Tetragonal SnSb2S2Te2 from first principles

The starting structure is that of GeSb2Te4 (I-4m2), with Ge replaced by Sn and half of the Te replaced by S in one ordered arrangement.

PBE: plane-wave DFT (VASP), gave the structure
PET-MAD-S 1.6: machine-learned potential, relaxed for itself

Computing times, on virtual CPUs of a shared server
Method | k-points | One run
PBE (VASP) | 8×8×8 | 2.8 min on 1 CPU
SCAN (VASP) | 8×8×8 | 4.5 min on 2 CPUs
PET-MAD-S 1.6 | n/a | 1.3 s on 1 CPU
One run is the wall time to compute the 7-atom cell from scratch, at fixed geometry with those k-points, plus any analysis of its bands, orbitals and charges, which differs between methods.

A machine-learned potential finds that this structure, once disturbed, distorts and gains at least 112 meV per atom. The density of states is a broadened average over interpolated bands, and can be 20% or more from the value at the Fermi level itself. The formation energy's elemental references include the S8 molecule.

Property | PBE | PET-MAD-S 1.6
Formation energy (eV/atom) | −0.041 | −0.057
Volume per atom (Å³) | 28.94 | 28.42
Density of states at E_F (states/eV per atom) | 0.36 | n/a

It has no band gap in PBE. With 11×11×11 k-points in place of 8×8×8, PBE gives a density of states at E_F of 0.27 states/eV per atom.

At 0 K, PET-MAD-S 1.6 finds it unstable, with imaginary vibration at the zone centre (down to 221i cm⁻¹).

data_SnSb2S2Te2
_symmetry_space_group_name_H-M 'I-4m2'
_symmetry_Int_Tables_number 119
_cell_length_a 6.035
_cell_length_b 6.035
_cell_length_c 11.122
_cell_angle_alpha 90
_cell_angle_beta 90
_cell_angle_gamma 90
loop_
_atom_site_label
_atom_site_fract_x
_atom_site_fract_y
_atom_site_fract_z
S1 0 0 0.2543
Sn1 0 0 0
Sb1 0 0 0.5
Sb2 0.5 0 0.25
Te1 0 0.5 0.0275